Relaxed structures: HfZrSe4

Biaxial strain was applied to HfZrSe4 in the (001) plane. Positive strain is tensile. The atoms and the rest of the lattice relaxed, so that the only stress is the imposed one.

HfZrSe4 (I-4m2), +0.75% biaxial strain in the (001) plane, relaxed in PBEsol (VASP):
{"group": "I-4m2", "cell": {"a": 5.308, "c": 10.871}, "sites": [["Hf", "2a", 0, 0, 0], ["Se", "4e", 0, 0, 0.2412], ["Se", "4f", 0, 0.5, 0.506], ["Zr", "2d", 0, 0.5, 0.75]]}

HfZrSe4 (I-4m2), +1.5% biaxial strain in the (001) plane, relaxed in PBEsol (VASP):
{"group": "I-4m2", "cell": {"a": 5.348, "c": 10.831}, "sites": [["Hf", "2a", 0, 0, 0], ["Se", "4e", 0, 0, 0.2416], ["Se", "4f", 0, 0.5, 0.5056], ["Zr", "2d", 0, 0.5, 0.75]]}

HfZrSe4 (I-4m2), +2.25% biaxial strain in the (001) plane, relaxed in PBEsol (VASP):
{"group": "I-4m2", "cell": {"a": 5.387, "c": 10.789}, "sites": [["Hf", "2a", 0, 0, 0], ["Se", "4e", 0, 0, 0.2421], ["Se", "4f", 0, 0.5, 0.5051], ["Zr", "2d", 0, 0.5, 0.75]]}

HfZrSe4 (I-4m2), +2.25% biaxial strain in the (001) plane, other dimensions held, relaxed in PBEsol (VASP):
{"group": "I-4m2", "cell": {"a": 5.387, "c": 10.913}, "sites": [["Hf", "2a", 0, 0, 0], ["Se", "4e", 0, 0, 0.2397], ["Se", "4f", 0, 0.5, 0.5075], ["Zr", "2d", 0, 0.5, 0.75]]}
